Relaxed structures from a DFT study of interstitial Ag in TiO2 (I41/amd)

They can include metastable forms and reference structures, such as a clean host or a free molecule. Learned potentials proposed many of the starting structures, and made any amorphous part.

A periodic cell (1 Ag, 96 O and 48 Ti atoms, charge +2, atomic moments summing to 0.9 μB), relaxed in r2SCAN:
145
Lattice="0 -7.5551 9.58 0 7.5551 9.58 -11.3326 -7.5551 0" pbc="T T T"
O -3.775 -2.831 0.764
Ti -7.552 -4.725 1.197
O -5.664 -4.713 1.607
O -1.888 -0.946 1.579
O -11.324 -8.501 3.173
O -7.553 -4.723 3.188
O -3.775 -4.727 3.188
O -3.785 -0.946 3.172
Ti -9.417 -8.497 3.602
Ti -9.433 -4.723 3.594
Ti -5.673 -4.718 3.591
Ti -1.888 -0.947 3.571
O -9.443 -6.609 3.994
O -5.668 -6.611 3.997
O -5.662 -2.834 3.995
O -1.887 -2.83 3.99
O -1.886 0.936 3.99
O -9.45 -8.498 5.573
O -9.453 -4.724 5.579
O -5.658 -4.719 5.578
O -1.888 -4.706 5.577
O -5.661 -0.946 5.574
O -1.888 -0.947 5.564
O -1.89 2.813 5.579
Ti -9.45 -10.382 5.977
Ti -9.45 -6.612 5.976
Ti -5.69 -6.608 5.962
Ti -9.422 -2.833 5.965
Ti -5.66 -2.832 5.978
Ti -1.887 -2.82 5.985
Ti -5.661 0.94 5.978
Ti -1.888 0.924 5.984
O -7.565 -6.616 6.384
O -3.776 -6.61 6.416
O -7.546 -2.829 6.386
O -3.771 -2.821 6.4
O -0.005 -2.818 6.4
O -3.772 0.927 6.398
O -0.005 0.929 6.399
O -0.003 4.721 6.418
O -9.454 -10.366 7.971
O -9.454 -6.635 7.97
O -5.712 -6.552 7.965
O -1.889 -6.443 8.038
O -9.398 -2.894 7.968
O -5.654 -2.813 7.972
O -1.888 -2.846 7.981
O -5.655 0.92 7.971
O -1.887 0.951 7.979
O -1.889 4.551 8.037
Ti -11.205 -14.043 8.38
Ti -7.601 -10.393 8.386
Ti -7.601 -6.612 8.387
Ti -3.906 -6.491 8.378
Ti -11.204 -2.955 8.38
Ti -7.508 -2.836 8.388
Ti -3.769 -2.801 8.386
Ti -0.006 -2.8 8.386
Ti -7.509 0.946 8.387
Ti -3.77 0.909 8.383
Ti -0.005 0.909 8.385
O -3.947 -8.502 8.721
O -11.163 -0.943 8.724
O -11.263 -12.233 8.8
O -7.539 -8.502 8.788
O -11.263 -4.766 8.799
O -7.554 -4.724 8.794
O -3.844 -4.681 8.798
O -7.568 -0.945 8.788
O -3.768 -0.947 8.807
O -0.005 -0.945 8.808
O -3.843 2.787 8.798
O -3.777 -6.619 10.344
O -0.001 -6.616 10.346
O 0 4.727 10.346
O -7.578 -10.39 10.37
O -7.576 -6.615 10.369
O -7.532 -2.835 10.37
O -3.756 -2.833 10.387
O -0.017 -2.83 10.388
O -7.53 0.941 10.37
O -3.755 0.938 10.386
O -0.017 0.94 10.387
Ti -11.325 -12.264 10.805
Ti -7.578 -8.504 10.774
Ti -3.828 -8.502 10.813
Ti -11.325 -4.737 10.804
Ti -7.552 -4.726 10.776
Ti -3.779 -4.712 10.802
Ti -11.282 -0.944 10.814
Ti -7.528 -0.947 10.774
Ti -3.766 -0.948 10.808
Ti -0.006 -0.946 10.81
Ti -3.78 2.816 10.801
O -9.441 -12.289 11.189
O -9.453 -8.5 11.194
O -5.685 -8.504 11.183
O -9.44 -4.712 11.188
O -5.664 -4.736 11.187
O -1.887 -4.742 11.185
O -9.423 -0.943 11.183
O -5.652 -0.947 11.192
O -1.886 -0.947 11.218
O -1.886 2.848 11.184
O -11.33 -12.274 12.77
O -7.559 -8.501 12.768
O -11.33 -4.726 12.769
O -7.553 -4.724 12.768
O -3.776 -4.722 12.768
O -7.548 -0.946 12.767
O -3.773 -0.947 12.788
O -0.001 -0.945 12.79
Ti -9.443 -8.496 13.18
Ti -5.691 -8.5 13.184
Ti -9.432 -4.715 13.174
Ti -5.673 -4.728 13.172
Ti -1.887 -4.744 13.163
Ti -5.664 -0.946 13.177
Ti -1.887 -0.948 13.198
Ti -1.886 2.85 13.162
O -9.437 -10.387 13.58
O -9.437 -6.608 13.58
O -5.662 -6.613 13.575
O -9.443 -2.831 13.574
O -5.668 -2.836 13.578
O -1.886 -2.843 13.594
O -1.887 0.949 13.593
O -9.447 -8.497 15.168
O -9.453 -4.715 15.158
O -5.658 -4.727 15.158
O -5.664 -0.945 15.165
O -1.889 -0.946 15.195
Ti -9.424 -6.604 15.545
Ti -1.888 -2.879 15.536
Ti -5.689 -2.837 15.543
Ti -1.89 0.986 15.535
O -7.546 -6.616 15.965
O -7.565 -2.828 15.964
O -3.776 -2.836 15.997
O -0.003 0.946 15.999
O -9.398 -6.549 17.547
O -5.712 -2.898 17.546
Ti -3.906 -2.957 17.957
Ag -1.888 -0.946 17.988
O -7.554 -4.724 18.375

A periodic cell (1 Ag, 96 O and 48 Ti atoms, charge +2, atomic moments summing to 0.9 μB), relaxed in r2SCAN:
145
Lattice="0 -7.5551 9.58 0 7.5551 9.58 -11.3326 -7.5551 0" pbc="T T T"
O -3.777 -2.832 0.787
Ti -11.326 -8.465 1.197
Ti -7.561 -4.757 1.197
O -5.676 -4.744 1.61
O -1.878 -0.921 1.611
O -11.326 -8.485 3.183
O -7.56 -4.738 3.181
O -3.784 -4.727 3.196
O -3.767 -0.94 3.197
Ti -9.443 -8.479 3.597
Ti -9.444 -4.743 3.595
Ti -5.669 -4.726 3.603
Ti -5.645 -0.948 3.618
Ti -1.883 -0.944 3.605
O -9.443 -6.61 4.019
O -5.67 -6.611 4.008
O -5.674 -2.838 4.003
O -1.878 -2.833 4.002
O -1.88 0.941 4.009
O -9.445 -8.492 5.593
O -9.444 -4.729 5.593
O -5.67 -4.723 5.586
O -1.894 -4.725 5.58
O -5.663 -0.946 5.583
O -1.887 -0.947 5.587
O -1.887 2.83 5.587
Ti -9.444 -10.363 6.002
Ti -9.443 -6.611 6.016
Ti -5.645 -6.611 5.982
Ti -9.444 -2.859 6.006
Ti -5.657 -2.839 5.989
Ti -1.898 -2.833 5.987
Ti -5.665 0.944 5.985
Ti -1.91 0.94 5.982
O -7.549 -6.612 6.413
O -3.775 -6.611 6.393
O -7.555 -2.83 6.394
O -3.778 -2.834 6.392
O -0.001 -2.837 6.391
O -3.782 0.945 6.394
O -0.005 0.944 6.412
O -0.001 4.724 6.393
O -9.445 -10.37 7.977
O -9.443 -6.61 8.008
O -5.65 -6.608 7.98
O -1.88 -6.611 7.967
O -9.444 -2.85 7.979
O -5.666 -2.84 7.974
O -1.891 -2.825 7.972
O -5.678 0.945 7.969
O -1.906 0.942 7.979
O -1.891 4.714 7.973
Ti -7.55 -10.404 8.359
Ti -7.513 -6.611 8.358
Ti -3.758 -6.607 8.387
Ti -7.549 -2.816 8.36
Ti -3.779 -2.831 8.385
Ti -0.007 -2.849 8.356
Ti -7.565 0.945 8.352
Ti -3.8 0.947 8.387
Ti -0.044 0.945 8.356
Ti -0.008 4.738 8.358
O -11.314 -12.282 8.774
O -7.551 -8.496 8.815
O -3.757 -8.496 8.792
O -7.551 -4.722 8.814
O -3.756 -4.721 8.792
O -11.314 -0.94 8.775
O -7.576 -0.939 8.776
O -3.799 -0.942 8.792
O -0.001 -0.944 8.812
O -3.798 2.834 8.791
O -0.003 2.831 8.812
O -11.327 -14.167 10.354
O -7.488 -10.432 10.364
O -7.389 -6.61 10.432
O -3.793 -6.609 10.374
O -0.069 -2.879 10.361
O -7.489 -2.788 10.364
O -3.778 -2.832 10.367
O -7.563 0.945 10.355
O -3.763 0.945 10.373
O -0.164 0.942 10.43
O -0.067 4.765 10.362
Ti -11.326 -12.313 10.776
Ti -7.425 -8.621 10.776
Ti -3.731 -8.499 10.775
Ti -3.731 -4.719 10.776
Ti -7.425 -4.602 10.775
Ti -0.126 -1.068 10.774
Ti -7.561 -0.91 10.78
Ti -3.821 -0.946 10.774
Ti -3.822 2.835 10.773
Ti -0.126 2.952 10.775
Ag -9.443 -6.612 10.88
O -9.442 -8.673 11.117
O -9.442 -4.551 11.117
O -9.444 -12.267 11.182
O -5.621 -8.56 11.196
O -5.621 -4.659 11.196
O -1.878 -4.745 11.191
O -9.444 -0.951 11.183
O -1.931 -1.008 11.193
O -5.676 -0.921 11.191
O -1.932 2.893 11.193
O -11.325 -8.501 12.74
O -7.559 -8.499 12.743
O -11.325 -4.723 12.74
O -7.558 -4.722 12.743
O -11.326 -12.295 12.762
O -3.767 -4.727 12.777
O -7.559 -0.928 12.764
O -3.784 -0.941 12.776
Ti -9.441 -8.556 13.216
Ti -9.441 -4.671 13.215
Ti -5.645 -4.72 13.198
Ti -1.883 -4.73 13.185
Ti -1.905 -0.952 13.195
Ti -5.668 -0.94 13.184
Ti -1.905 2.831 13.195
O -9.443 -10.41 13.586
O -9.442 -6.61 13.55
O -5.668 -6.611 13.576
O -9.442 -2.812 13.585
O -5.674 -2.829 13.583
O -1.876 -2.84 13.582
O -1.883 0.941 13.573
O -9.444 -8.51 15.152
O -9.444 -4.712 15.152
O -5.663 -4.722 15.163
O -5.67 -0.944 15.167
O -1.894 -0.948 15.161
Ti -9.445 -6.609 15.545
Ti -5.657 -2.829 15.568
Ti -1.899 -2.841 15.567
Ti -1.891 0.94 15.562
O -11.331 -6.612 15.952
O -7.558 -6.61 15.953
O -7.555 -2.836 15.974
O -3.778 -2.832 15.972
O -9.446 -6.61 17.523
O -5.666 -2.824 17.553
Ti -11.328 -6.61 17.93
Ti -3.779 -2.83 17.965
O -7.575 -4.725 18.354

A periodic cell (1 Ag, 48 O and 24 Ti atoms, charge +2, atomic moments summing to 0.9 μB), relaxed in r2SCAN:
73
Lattice="0 0 9.58 -7.5551 7.5551 0 -9.4438 -1.8888 4.79" pbc="T T T"
Ti -3.724 2.882 1.179
Ti -7.424 6.739 1.184
O -9.43 6.79 1.534
O -5.611 2.798 1.597
O -7.544 2.838 3.144
O -11.316 6.614 3.142
O -7.547 6.598 3.142
O -3.753 2.867 3.172
Ti -5.667 -0.931 3.589
Ti -9.424 2.811 3.597
Ti -5.639 2.835 3.589
Ti -9.439 6.656 3.6
O -9.446 0.954 3.979
O -5.647 0.953 3.981
O -1.852 0.955 3.979
O -13.185 4.735 3.982
O -9.424 4.732 3.971
O -5.663 4.726 3.982
O -9.364 -0.894 5.559
O -5.65 -0.93 5.561
O -9.434 2.847 5.558
O -5.674 2.837 5.562
O -13.226 2.853 5.564
O -9.444 6.617 5.559
Ti -5.68 4.709 5.949
Ti -1.89 0.927 5.984
Ti -9.409 0.981 5.989
Ti -5.651 0.952 5.968
Ti -13.181 4.748 5.952
Ti -9.431 4.731 5.971
O -11.306 0.944 6.375
O -3.77 0.95 6.379
O -7.535 0.976 6.381
O -11.317 4.742 6.381
O -7.545 4.74 6.381
O -15.057 4.799 6.382
O -5.652 0.947 7.959
O -1.879 0.928 7.957
O -9.425 0.963 7.959
O -13.21 4.709 7.959
O -9.431 4.725 7.965
O -5.651 4.744 7.96
Ti -3.768 0.966 8.346
Ti -11.359 4.736 8.339
Ti -7.502 4.73 8.34
Ti -7.535 0.944 8.351
Ti -11.313 0.955 8.35
Ti -15.101 4.726 8.376
O -7.564 -0.946 8.766
O -11.293 2.848 8.797
O -7.538 2.848 8.796
O -3.729 2.854 8.767
O -11.314 6.617 8.798
O -7.563 6.616 8.802
O -11.393 0.913 10.346
O -7.495 0.915 10.345
O -3.815 0.993 10.343
O -15.092 4.72 10.354
O -11.49 4.728 10.407
O -7.377 4.733 10.412
Ag -9.431 4.732 10.732
Ti -7.579 -0.977 10.756
Ti -11.436 2.722 10.757
Ti -7.416 2.716 10.759
Ti -11.444 6.747 10.759
O -9.428 2.679 11.109
O -9.441 -0.91 11.164
O -5.693 -0.882 11.176
O -13.247 2.783 11.169
O -11.314 2.861 12.717
O -7.552 -0.973 12.751
Ti -9.434 -0.933 13.143
Ti -13.206 2.847 13.163

A periodic cell (48 O and 24 Ti atoms), relaxed in HSE06:
72
Lattice="0 0 9.58 -7.5551 7.5551 0 -9.4438 -1.8888 4.79" pbc="T T T"
Ti -3.777 2.833 1.198
Ti -7.555 6.61 1.198
O -5.666 2.837 1.617
O -9.443 6.615 1.617
O -7.556 2.829 3.174
O -3.778 2.829 3.173
O -11.334 6.606 3.174
O -7.555 6.607 3.173
Ti -5.667 -0.944 3.592
Ti -9.445 2.833 3.592
Ti -5.667 2.834 3.592
Ti -9.445 6.611 3.592
O -9.44 0.945 4.012
O -5.662 0.944 4.012
O -1.885 0.945 4.011
O -13.217 4.723 4.012
O -9.44 4.722 4.012
O -5.662 4.723 4.012
O -9.448 -0.945 5.569
O -5.67 -0.945 5.568
O -13.226 2.832 5.569
O -9.448 2.833 5.568
O -5.671 2.833 5.568
O -9.448 6.61 5.568
Ti -9.443 0.944 5.988
Ti -5.665 0.944 5.987
Ti -1.888 0.944 5.988
Ti -13.221 4.721 5.988
Ti -9.443 4.722 5.988
Ti -5.666 4.721 5.988
O -11.332 0.949 6.406
O -7.554 0.948 6.406
O -3.777 0.949 6.407
O -15.11 4.726 6.407
O -11.332 4.726 6.406
O -7.555 4.726 6.407
O -9.444 0.94 7.963
O -5.667 0.94 7.964
O -1.889 0.94 7.963
O -13.222 4.718 7.963
O -9.445 4.718 7.964
O -5.667 4.718 7.963
Ti -11.333 0.945 8.382
Ti -7.556 0.944 8.382
Ti -3.778 0.945 8.382
Ti -15.11 4.723 8.382
Ti -11.334 4.722 8.382
Ti -7.556 4.722 8.382
O -7.55 -0.944 8.802
O -11.328 2.834 8.802
O -7.551 2.833 8.802
O -3.773 2.834 8.801
O -11.329 6.611 8.802
O -7.551 6.611 8.801
O -11.337 0.944 10.358
O -7.559 0.944 10.358
O -3.782 0.944 10.358
O -15.114 4.721 10.359
O -11.337 4.722 10.358
O -7.559 4.721 10.358
Ti -7.554 -0.945 10.778
Ti -11.332 2.833 10.778
Ti -7.554 2.833 10.778
Ti -11.332 6.611 10.778
O -9.443 -0.941 11.197
O -5.665 -0.94 11.196
O -13.221 2.837 11.197
O -9.443 2.838 11.196
O -7.556 -0.948 12.753
O -11.333 2.829 12.753
Ti -9.444 -0.944 13.172
Ti -13.222 2.834 13.172

A periodic cell (1 Ag, 48 O and 24 Ti atoms, charge +3), relaxed in HSE06:
73
Lattice="0 0 9.58 -7.5551 7.5551 0 -9.4438 -1.8888 4.79" pbc="T T T"
Ti -3.727 2.888 1.195
Ti -7.409 6.762 1.196
O -9.448 6.659 1.454
O -5.622 2.811 1.613
O -7.574 2.785 3.133
O -7.577 6.64 3.13
O -11.317 6.655 3.133
O -3.771 2.854 3.176
Ti -5.682 -0.935 3.607
Ti -9.439 2.787 3.638
Ti -5.653 2.825 3.607
Ti -9.457 6.646 3.641
O -9.459 0.939 3.998
O -5.662 0.944 4.007
O -1.871 0.951 4.002
O -13.177 4.729 4.009
O -9.439 4.724 3.988
O -5.699 4.716 4.007
O -9.446 2.842 5.549
O -9.401 -0.899 5.573
O -5.67 -0.938 5.565
O -13.221 2.848 5.562
O -5.681 2.831 5.563
O -9.46 6.604 5.551
Ti -5.667 0.944 5.985
Ti -1.91 0.92 6.004
Ti -9.421 0.97 6.01
Ti -13.197 4.746 5.959
Ti -9.444 4.72 5.992
Ti -5.692 4.698 5.957
O -3.783 0.945 6.404
O -11.32 0.952 6.406
O -7.553 0.965 6.404
O -11.331 4.735 6.418
O -7.561 4.723 6.419
O -15.069 4.756 6.397
O -5.667 0.94 7.959
O -1.895 0.899 7.96
O -9.439 0.976 7.961
O -13.23 4.711 7.973
O -9.445 4.716 7.973
O -5.659 4.731 7.972
Ti -11.384 4.732 8.332
Ti -7.508 4.715 8.331
Ti -11.331 0.947 8.361
Ti -7.547 0.932 8.359
Ti -3.783 0.965 8.355
Ti -15.12 4.721 8.398
O -7.574 -0.952 8.79
O -3.749 2.843 8.789
O -11.359 2.851 8.835
O -7.507 2.851 8.832
O -11.377 6.595 8.833
O -7.529 6.594 8.837
O -11.382 0.903 10.363
O -7.534 0.9 10.355
O -3.807 0.993 10.356
O -15.128 4.71 10.352
O -11.382 4.724 10.505
O -7.511 4.722 10.508
Ti -7.606 -0.996 10.772
Ti -3.938 -0.778 10.77
Ti -11.484 2.687 10.77
Ti -7.397 2.673 10.774
Ag -9.448 4.725 10.771
O -9.444 2.789 11.033
O -9.461 -0.937 11.195
O -5.714 -0.914 11.192
O -13.267 2.806 11.185
O -11.313 2.806 12.707
O -7.564 -0.975 12.755
Ti -9.448 -0.951 13.148
Ti -13.216 2.838 13.186

A periodic cell (1 Ag, 48 O and 24 Ti atoms, charge +2, net moment 1 μB), relaxed in HSE06:
73
Lattice="0 0 9.58 -7.5551 7.5551 0 -9.4438 -1.8888 4.79" pbc="T T T"
Ti -3.797 2.835 1.233
Ti -7.527 6.597 1.239
O -5.681 2.83 1.634
O -9.458 6.608 1.625
O -7.562 2.829 3.19
O -3.797 2.803 3.19
O -11.344 6.597 3.184
O -7.57 6.59 3.184
Ti -5.653 -0.931 3.63
Ti -5.682 2.825 3.611
Ti -9.441 2.852 3.596
Ti -9.458 6.602 3.608
O -5.662 0.94 4.029
O -1.901 0.93 4.038
O -9.384 0.974 4.034
O -13.236 4.721 4.024
O -9.445 4.715 4.038
O -5.682 4.706 4.03
O -9.472 -0.954 5.561
O -5.674 -0.949 5.583
O -13.218 2.835 5.591
O -9.48 2.826 5.593
O -5.686 2.825 5.586
O -9.464 6.602 5.598
Ti -9.462 0.935 6.023
Ti -5.695 0.941 5.99
Ti -1.909 0.971 5.985
Ti -13.231 4.716 5.989
Ti -9.45 4.676 5.984
Ti -5.664 4.709 5.988
O -11.351 0.928 6.427
O -7.58 0.916 6.42
O -3.79 0.948 6.447
O -15.124 4.731 6.419
O -7.571 4.708 6.448
O -11.346 4.725 6.45
O -9.467 0.94 7.986
O -5.717 0.979 7.973
O -1.902 1.083 8.045
O -13.273 4.644 7.977
O -9.458 4.559 8.042
O -5.641 4.659 7.973
Ti -11.368 0.907 8.384
Ti -7.608 0.894 8.401
Ti -3.921 1.068 8.4
Ti -11.471 4.586 8.398
Ti -7.437 4.578 8.4
Ti -15.151 4.694 8.416
Ag -9.455 6.599 8.425
O -7.554 -0.964 8.814
O -11.411 2.783 8.822
O -7.516 2.785 8.826
O -3.836 2.86 8.827
O -11.496 6.598 8.756
O -7.413 6.603 8.759
O -11.338 4.714 10.35
O -11.333 0.934 10.383
O -7.599 0.924 10.381
O -3.804 0.932 10.354
O -15.144 4.709 10.373
O -7.564 4.715 10.352
Ti -7.571 -0.957 10.781
Ti -11.342 2.822 10.81
Ti -7.565 2.811 10.815
Ti -11.389 6.603 10.819
O -9.46 -0.96 11.242
O -5.681 -0.964 11.208
O -9.455 2.845 11.218
O -13.224 2.855 11.21
O -7.529 -0.895 12.768
O -11.335 2.804 12.777
Ti -9.332 -0.828 13.191
Ti -13.196 2.865 13.192

A periodic cell (1 Ag, 48 O and 24 Ti atoms, charge +1), relaxed in HSE06:
73
Lattice="0 0 9.58 -7.5551 7.5551 0 -9.4438 -1.8888 4.79" pbc="T T T"
Ti -3.795 2.833 1.229
Ti -7.535 6.603 1.215
O -5.681 2.829 1.632
O -9.457 6.607 1.638
O -7.559 2.831 3.189
O -3.798 2.803 3.19
O -11.349 6.596 3.194
O -7.566 6.591 3.196
Ti -5.652 -0.934 3.623
Ti -9.446 2.85 3.602
Ti -5.682 2.825 3.613
Ti -9.454 6.6 3.609
O -5.659 0.941 4.029
O -1.898 0.935 4.028
O -9.366 0.966 4.039
O -13.25 4.716 4.018
O -9.449 4.71 4.027
O -5.685 4.705 4.03
O -5.698 -0.951 5.583
O -9.507 -0.942 5.571
O -13.218 2.837 5.588
O -9.48 2.827 5.582
O -5.686 2.825 5.587
O -9.464 6.601 5.588
Ti -9.463 0.941 6.019
Ti -5.693 0.938 5.994
Ti -1.906 0.963 6.003
Ti -13.237 4.717 5.994
Ti -9.455 4.683 6.006
Ti -5.666 4.714 5.993
O -7.582 0.917 6.421
O -3.801 0.912 6.436
O -11.351 0.952 6.428
O -15.127 4.736 6.433
O -7.561 4.745 6.438
O -11.358 4.762 6.441
O -9.462 0.95 7.989
O -5.708 0.996 7.966
O -1.902 1.183 7.969
O -9.458 4.457 7.966
O -13.264 4.619 7.97
O -5.65 4.64 7.965
Ti -11.364 0.909 8.39
Ti -7.593 0.905 8.401
Ti -3.887 1.038 8.399
Ti -11.445 4.615 8.399
Ti -7.47 4.606 8.399
Ti -15.149 4.696 8.409
Ag -9.453 6.599 8.449
O -7.542 -0.961 8.808
O -11.425 2.791 8.829
O -7.498 2.795 8.831
O -3.855 2.85 8.832
O -11.597 6.596 8.827
O -7.307 6.604 8.832
O -11.336 0.933 10.374
O -7.599 0.923 10.377
O -3.77 0.942 10.363
O -15.119 4.711 10.375
O -11.306 4.704 10.361
O -7.599 4.705 10.361
Ti -7.566 -0.958 10.786
Ti -11.341 2.816 10.806
Ti -7.567 2.813 10.811
Ti -11.384 6.6 10.797
O -9.45 -0.995 11.231
O -5.679 -0.964 11.218
O -9.456 2.82 11.218
O -13.222 2.854 11.212
O -7.537 -0.871 12.759
O -11.34 2.793 12.781
Ti -9.359 -0.853 13.189
Ti -13.21 2.854 13.191

A periodic cell (48 O and 24 Ti atoms), relaxed in DD-RSH-CAM:
72
Lattice="0 0 9.58 -7.5551 7.5551 0 -9.4438 -1.8888 4.79" pbc="T T T"
Ti -3.777 2.832 1.198
Ti -7.555 6.61 1.198
O -5.665 2.836 1.628
O -9.443 6.614 1.628
O -7.556 2.83 3.163
O -3.778 2.83 3.163
O -11.334 6.607 3.163
O -7.556 6.608 3.162
Ti -5.667 -0.944 3.592
Ti -9.445 2.834 3.592
Ti -5.667 2.834 3.592
Ti -9.445 6.611 3.592
O -9.441 0.945 4.023
O -5.663 0.945 4.023
O -1.886 0.946 4.023
O -13.218 4.723 4.023
O -9.441 4.722 4.023
O -5.663 4.723 4.023
O -9.447 -0.945 5.558
O -5.669 -0.945 5.557
O -13.225 2.832 5.558
O -9.447 2.833 5.557
O -5.67 2.833 5.557
O -9.447 6.61 5.557
Ti -9.443 0.944 5.988
Ti -5.665 0.944 5.988
Ti -1.888 0.944 5.988
Ti -13.221 4.721 5.988
Ti -9.443 4.722 5.988
Ti -5.666 4.721 5.988
O -11.332 0.948 6.417
O -7.554 0.947 6.417
O -3.777 0.948 6.418
O -15.11 4.725 6.418
O -11.331 4.725 6.417
O -7.554 4.725 6.418
O -9.445 0.941 7.952
O -5.668 0.941 7.953
O -1.889 0.941 7.953
O -13.222 4.719 7.952
O -9.445 4.719 7.953
O -5.667 4.719 7.953
Ti -11.333 0.945 8.382
Ti -7.556 0.945 8.382
Ti -3.778 0.945 8.382
Ti -15.111 4.723 8.382
Ti -11.334 4.722 8.382
Ti -7.556 4.723 8.382
O -7.552 -0.944 8.813
O -11.329 2.834 8.813
O -7.552 2.833 8.813
O -3.774 2.834 8.813
O -11.33 6.611 8.813
O -7.552 6.612 8.813
O -11.335 0.943 10.347
O -7.558 0.944 10.347
O -3.781 0.943 10.347
O -15.113 4.721 10.347
O -11.336 4.722 10.347
O -7.558 4.721 10.347
Ti -7.554 -0.945 10.778
Ti -11.332 2.833 10.778
Ti -7.554 2.833 10.778
Ti -11.332 6.61 10.778
O -9.443 -0.942 11.208
O -5.665 -0.941 11.207
O -13.221 2.836 11.208
O -9.443 2.836 11.207
O -7.556 -0.947 12.742
O -11.334 2.83 12.742
Ti -9.444 -0.944 13.172
Ti -13.222 2.834 13.172

A periodic cell (1 Ag, 48 O and 24 Ti atoms, charge +3), relaxed in DD-RSH-CAM:
73
Lattice="0 0 9.58 -7.5551 7.5551 0 -9.4438 -1.8888 4.79" pbc="T T T"
Ti -3.731 2.884 1.195
Ti -7.408 6.762 1.196
O -9.447 6.647 1.463
O -5.625 2.809 1.623
O -7.576 2.783 3.124
O -7.577 6.645 3.121
O -11.314 6.658 3.124
O -3.772 2.852 3.165
Ti -5.683 -0.935 3.608
Ti -9.44 2.787 3.639
Ti -5.652 2.825 3.608
Ti -9.455 6.647 3.642
O -9.457 0.941 4.008
O -5.663 0.945 4.017
O -1.875 0.95 4.012
O -13.185 4.728 4.019
O -9.441 4.725 3.996
O -5.695 4.718 4.018
O -9.444 2.842 5.539
O -9.458 6.604 5.541
O -9.401 -0.901 5.562
O -5.668 -0.939 5.555
O -13.221 2.847 5.553
O -5.678 2.832 5.554
Ti -5.667 0.945 5.985
Ti -1.909 0.923 6.003
Ti -9.423 0.968 6.009
Ti -13.199 4.745 5.96
Ti -9.445 4.721 5.991
Ti -5.69 4.699 5.958
O -3.783 0.944 6.413
O -11.321 0.951 6.414
O -7.554 0.961 6.413
O -11.331 4.734 6.428
O -7.561 4.721 6.428
O -15.071 4.759 6.408
O -5.668 0.941 7.949
O -9.44 0.972 7.95
O -1.894 0.908 7.95
O -13.229 4.714 7.962
O -9.445 4.718 7.965
O -5.661 4.73 7.962
Ti -11.384 4.731 8.331
Ti -7.508 4.716 8.33
Ti -11.332 0.945 8.359
Ti -7.547 0.931 8.358
Ti -3.783 0.965 8.354
Ti -15.117 4.722 8.399
O -7.572 -0.951 8.801
O -3.755 2.842 8.8
O -11.365 2.851 8.845
O -7.505 2.853 8.842
O -11.381 6.593 8.843
O -7.523 6.595 8.846
O -7.531 0.903 10.344
O -3.809 0.99 10.345
O -15.125 4.711 10.344
O -11.381 0.905 10.352
O -11.37 4.722 10.496
O -7.524 4.723 10.499
Ti -7.603 -0.992 10.773
Ti -3.937 -0.78 10.771
Ti -11.484 2.686 10.771
Ti -7.398 2.674 10.774
Ag -9.448 4.725 10.771
O -9.445 2.802 11.043
O -9.459 -0.94 11.203
O -5.711 -0.912 11.202
O -13.265 2.802 11.196
O -7.564 -0.969 12.745
O -11.313 2.8 12.699
Ti -9.447 -0.949 13.147
Ti -13.219 2.836 13.188

A periodic cell (1 Ag, 48 O and 24 Ti atoms, charge +2, net moment 1 μB), relaxed in DD-RSH-CAM:
73
Lattice="0 0 9.58 -7.5551 7.5551 0 -9.4438 -1.8888 4.79" pbc="T T T"
Ti -3.797 2.836 1.234
Ti -7.526 6.598 1.239
O -5.681 2.829 1.644
O -9.458 6.606 1.631
O -7.562 2.829 3.182
O -3.796 2.807 3.181
O -11.344 6.6 3.172
O -7.571 6.592 3.173
Ti -5.654 -0.932 3.628
Ti -5.681 2.825 3.611
Ti -9.441 2.851 3.597
Ti -9.458 6.602 3.608
O -5.665 0.939 4.038
O -1.903 0.93 4.049
O -9.389 0.973 4.043
O -13.235 4.72 4.034
O -9.447 4.716 4.049
O -5.683 4.707 4.039
O -9.462 -0.953 5.552
O -5.674 -0.95 5.573
O -13.22 2.835 5.581
O -9.475 2.826 5.584
O -5.685 2.824 5.576
O -9.462 6.602 5.592
Ti -9.462 0.937 6.024
Ti -5.695 0.941 5.989
Ti -1.908 0.973 5.985
Ti -13.233 4.715 5.988
Ti -9.451 4.674 5.985
Ti -5.663 4.709 5.988
O -11.351 0.929 6.438
O -7.58 0.919 6.43
O -15.125 4.728 6.428
O -3.79 0.954 6.456
O -11.347 4.715 6.46
O -7.571 4.7 6.457
O -9.466 0.937 7.977
O -5.716 0.978 7.964
O -1.902 1.071 8.035
O -13.273 4.648 7.968
O -9.458 4.572 8.033
O -5.642 4.662 7.964
Ti -11.367 0.908 8.385
Ti -7.606 0.896 8.401
Ti -3.923 1.069 8.4
Ti -11.474 4.584 8.398
Ti -7.436 4.577 8.4
Ti -15.15 4.694 8.416
Ag -9.456 6.6 8.426
O -7.559 -0.964 8.823
O -11.409 2.784 8.832
O -7.519 2.787 8.836
O -3.835 2.859 8.836
O -11.484 6.598 8.766
O -7.427 6.604 8.768
O -3.81 0.932 10.344
O -11.347 4.713 10.34
O -7.556 4.715 10.343
O -11.335 0.933 10.373
O -7.593 0.924 10.371
O -15.14 4.709 10.363
Ti -7.57 -0.957 10.78
Ti -11.342 2.821 10.812
Ti -7.565 2.81 10.815
Ti -11.391 6.603 10.818
O -5.68 -0.963 11.217
O -13.224 2.849 11.22
O -9.454 2.841 11.228
O -9.459 -0.951 11.251
O -7.53 -0.896 12.759
O -11.336 2.81 12.768
Ti -9.329 -0.825 13.191
Ti -13.198 2.863 13.192
